Relaxed structures: YGaN2

In YGaN2, every Y atom was replaced by Al or In. Each began in the structure of YGaN2, and the atoms and the lattice relaxed within its symmetry.

YGaN2 (I-42d), relaxed in LDA (GPAW):
{"group": "I-42d", "cell": {"a": 5.45, "c": 6.899}, "sites": [["Ga", "4a", 0, 0, 0], ["N", "8d", 0.2073, 0.25, 0.125], ["Y", "4b", 0, 0, 0.5]]}

AlGaN2 (I-42d), relaxed in PBEsol (VASP):
{"group": "I-42d", "cell": {"a": 4.434, "c": 8.883}, "sites": [["Al", "4b", 0, 0, 0.5], ["Ga", "4a", 0, 0, 0], ["N", "8d", 0.2383, 0.25, 0.625]]}

AlGaN2 (I-42d), relaxed in LDA (GPAW):
{"group": "I-42d", "cell": {"a": 4.43, "c": 8.867}, "sites": [["Al", "4b", 0, 0, 0.5], ["Ga", "4a", 0, 0, 0], ["N", "8d", 0.2341, 0.25, 0.625]]}

InGaN2 (I-42d), relaxed in LDA (GPAW):
{"group": "I-42d", "cell": {"a": 4.736, "c": 9.348}, "sites": [["Ga", "4a", 0, 0, 0], ["In", "4b", 0, 0, 0.5], ["N", "8d", 0.2203, 0.25, 0.125]]}

InGaN2 (I-42d), held on the lattice of YGaN2, relaxed in PBEsol (VASP):
{"group": "I-42d", "cell": {"a": 5.457, "c": 6.983}, "sites": [["Ga", "4a", 0, 0, 0], ["In", "4b", 0, 0, 0.5], ["N", "8d", 0.2137, 0.25, 0.125]]}

InGaN2 (I-42d), held on the lattice of YGaN2, relaxed in LDA (GPAW):
{"group": "I-42d", "cell": {"a": 5.45, "c": 6.898}, "sites": [["Ga", "4a", 0, 0, 0], ["In", "4b", 0, 0, 0.5], ["N", "8d", 0.2193, 0.25, 0.125]]}
